Relaxed structures: CdS

Hydrostatic pressure was applied to CdS. The atoms and the lattice relaxed at each pressure.

CdS (F-43m), at 2 GPa, relaxed in PBEsol (VASP):
{"group": "F-43m", "cell": {"a": 5.775}, "sites": [["Cd", "4a", 0, 0, 0], ["S", "4c", 0.25, 0.25, 0.25]]}

CdS (F-43m), at 2 GPa, relaxed in PBE (Quantum ESPRESSO):
{"group": "F-43m", "cell": {"a": 5.868}, "sites": [["Cd", "4a", 0, 0, 0], ["S", "4c", 0.25, 0.25, 0.25]]}

CdS (F-43m), at 2 GPa, relaxed in SCAN (GPAW):
{"group": "F-43m", "cell": {"a": 5.795}, "sites": [["Cd", "4a", 0, 0, 0], ["S", "4c", 0.25, 0.25, 0.25]]}

CdS (F-43m), at 4 GPa, relaxed in PBEsol (VASP):
{"group": "F-43m", "cell": {"a": 5.724}, "sites": [["Cd", "4a", 0, 0, 0], ["S", "4c", 0.25, 0.25, 0.25]]}

CdS (F-43m), at 4 GPa, relaxed in PBE (Quantum ESPRESSO):
{"group": "F-43m", "cell": {"a": 5.808}, "sites": [["Cd", "4a", 0, 0, 0], ["S", "4c", 0.25, 0.25, 0.25]]}

CdS (F-43m), at 4 GPa, relaxed in SCAN (GPAW):
{"group": "F-43m", "cell": {"a": 5.744}, "sites": [["Cd", "4a", 0, 0, 0], ["S", "4c", 0.25, 0.25, 0.25]]}

CdS (F-43m), at 6 GPa, relaxed in PBEsol (VASP):
{"group": "F-43m", "cell": {"a": 5.678}, "sites": [["Cd", "4a", 0, 0, 0], ["S", "4c", 0.25, 0.25, 0.25]]}

CdS (F-43m), at 6 GPa, relaxed in PBE (Quantum ESPRESSO):
{"group": "F-43m", "cell": {"a": 5.758}, "sites": [["Cd", "4a", 0, 0, 0], ["S", "4c", 0.25, 0.25, 0.25]]}

CdS (F-43m), at 6 GPa, relaxed in SCAN (GPAW):
{"group": "F-43m", "cell": {"a": 5.698}, "sites": [["Cd", "4a", 0, 0, 0], ["S", "4c", 0.25, 0.25, 0.25]]}
